Relaxed structures: Hg2ZnSeTe2

In Hg2ZnSeTe2, every Zn atom was replaced by Be, Mg or Cd. Each began in the structure of Hg2ZnSeTe2, and the atoms and the lattice relaxed within its symmetry.

Hg2ZnSeTe2 (P3m1), relaxed in LDA (SIESTA):
{"group": "P3m1", "cell": {"a": 4.343, "c": 10.621}, "sites": [["Hg", "1b", "1/3", "2/3", 0.6876], ["Hg", "1c", "2/3", "1/3", 0.3295], ["Se", "1b", "1/3", "2/3", 0.9329], ["Te", "1a", 0, 0, 0.2291], ["Te", "1c", "2/3", "1/3", 0.5866], ["Zn", "1a", 0, 0, 0.9844]]}

Hg2BeSeTe2 (P3m1), unstable to distortion according to a learned potential, relaxed in PBEsol (GPAW):
{"group": "P3m1", "cell": {"a": 4.29, "c": 10.752}, "sites": [["Be", "1a", 0, 0, 0.99], ["Hg", "1b", "1/3", "2/3", 0.697], ["Hg", "1c", "2/3", "1/3", 0.3268], ["Se", "1b", "1/3", "2/3", 0.9414], ["Te", "1a", 0, 0, 0.213], ["Te", "1c", "2/3", "1/3", 0.5819]]}

Hg2BeSeTe2 (P3m1), unstable to distortion according to a learned potential, relaxed in TM (VASP):
{"group": "P3m1", "cell": {"a": 4.247, "c": 10.917}, "sites": [["Be", "1a", 0, 0, 0.9901], ["Hg", "1b", "1/3", "2/3", 0.7008], ["Hg", "1c", "2/3", "1/3", 0.329], ["Se", "1b", "1/3", "2/3", 0.9409], ["Te", "1a", 0, 0, 0.2094], ["Te", "1c", "2/3", "1/3", 0.5797]]}

Hg2MgSeTe2 (P3m1), relaxed in r2SCAN (VASP):
{"group": "P3m1", "cell": {"a": 4.518, "c": 11.022}, "sites": [["Hg", "1b", "1/3", "2/3", 0.6826], ["Hg", "1c", "2/3", "1/3", 0.3314], ["Mg", "1a", 0, 0, 0.9815], ["Se", "1b", "1/3", "2/3", 0.9287], ["Te", "1a", 0, 0, 0.2371], ["Te", "1c", "2/3", "1/3", 0.5886]]}

Hg2MgSeTe2 (P3m1), relaxed in PBEsol (GPAW):
{"group": "P3m1", "cell": {"a": 4.495, "c": 10.911}, "sites": [["Hg", "1b", "1/3", "2/3", 0.6822], ["Hg", "1c", "2/3", "1/3", 0.3315], ["Mg", "1a", 0, 0, 0.9809], ["Se", "1b", "1/3", "2/3", 0.9284], ["Te", "1a", 0, 0, 0.2383], ["Te", "1c", "2/3", "1/3", 0.5887]]}

Hg2MgSeTe2 (P3m1), relaxed in TM (VASP):
{"group": "P3m1", "cell": {"a": 4.486, "c": 10.947}, "sites": [["Hg", "1b", "1/3", "2/3", 0.6838], ["Hg", "1c", "2/3", "1/3", 0.3314], ["Mg", "1a", 0, 0, 0.9805], ["Se", "1b", "1/3", "2/3", 0.9298], ["Te", "1a", 0, 0, 0.2362], ["Te", "1c", "2/3", "1/3", 0.5883]]}

Hg2CdSeTe2 (P3m1), relaxed in r2SCAN (VASP):
{"group": "P3m1", "cell": {"a": 4.554, "c": 11.139}, "sites": [["Cd", "1a", 0, 0, 0.9859], ["Hg", "1b", "1/3", "2/3", 0.6789], ["Hg", "1c", "2/3", "1/3", 0.334], ["Se", "1b", "1/3", "2/3", 0.9208], ["Te", "1a", 0, 0, 0.2422], ["Te", "1c", "2/3", "1/3", 0.5882]]}

Hg2CdSeTe2 (P3m1), relaxed in PBEsol (GPAW):
{"group": "P3m1", "cell": {"a": 4.509, "c": 11.025}, "sites": [["Cd", "1a", 0, 0, 0.9863], ["Hg", "1b", "1/3", "2/3", 0.6792], ["Hg", "1c", "2/3", "1/3", 0.3337], ["Se", "1b", "1/3", "2/3", 0.9214], ["Te", "1a", 0, 0, 0.2416], ["Te", "1c", "2/3", "1/3", 0.5878]]}

Hg2CdSeTe2 (P3m1), relaxed in TM (VASP):
{"group": "P3m1", "cell": {"a": 4.523, "c": 11.06}, "sites": [["Cd", "1a", 0, 0, 0.9852], ["Hg", "1b", "1/3", "2/3", 0.6795], ["Hg", "1c", "2/3", "1/3", 0.3341], ["Se", "1b", "1/3", "2/3", 0.9217], ["Te", "1a", 0, 0, 0.2415], ["Te", "1c", "2/3", "1/3", 0.588]]}

Hg2CdSeTe2 (P3m1), relaxed in LDA (SIESTA):
{"group": "P3m1", "cell": {"a": 4.442, "c": 10.794}, "sites": [["Cd", "1a", 0, 0, 0.9848], ["Hg", "1b", "1/3", "2/3", 0.6794], ["Hg", "1c", "2/3", "1/3", 0.3329], ["Se", "1b", "1/3", "2/3", 0.922], ["Te", "1a", 0, 0, 0.2425], ["Te", "1c", "2/3", "1/3", 0.5884]]}

Hg2CdSeTe2 (P3m1), held on the lattice of Hg2ZnSeTe2, relaxed in r2SCAN (VASP):
{"group": "P3m1", "cell": {"a": 4.437, "c": 10.982}, "sites": [["Cd", "1a", 0, 0, 0.9856], ["Hg", "1b", "1/3", "2/3", 0.6809], ["Hg", "1c", "2/3", "1/3", 0.3353], ["Se", "1b", "1/3", "2/3", 0.9211], ["Te", "1a", 0, 0, 0.2401], ["Te", "1c", "2/3", "1/3", 0.5871]]}

Hg2CdSeTe2 (P3m1), held on the lattice of Hg2ZnSeTe2, relaxed in PBEsol (GPAW):
{"group": "P3m1", "cell": {"a": 4.402, "c": 10.868}, "sites": [["Cd", "1a", 0, 0, 0.9856], ["Hg", "1b", "1/3", "2/3", 0.6811], ["Hg", "1c", "2/3", "1/3", 0.3347], ["Se", "1b", "1/3", "2/3", 0.9221], ["Te", "1a", 0, 0, 0.2396], ["Te", "1c", "2/3", "1/3", 0.5869]]}

Hg2CdSeTe2 (P3m1), held on the lattice of Hg2ZnSeTe2, relaxed in TM (VASP):
{"group": "P3m1", "cell": {"a": 4.397, "c": 10.947}, "sites": [["Cd", "1a", 0, 0, 0.9854], ["Hg", "1b", "1/3", "2/3", 0.6821], ["Hg", "1c", "2/3", "1/3", 0.3359], ["Se", "1b", "1/3", "2/3", 0.9215], ["Te", "1a", 0, 0, 0.2388], ["Te", "1c", "2/3", "1/3", 0.5864]]}
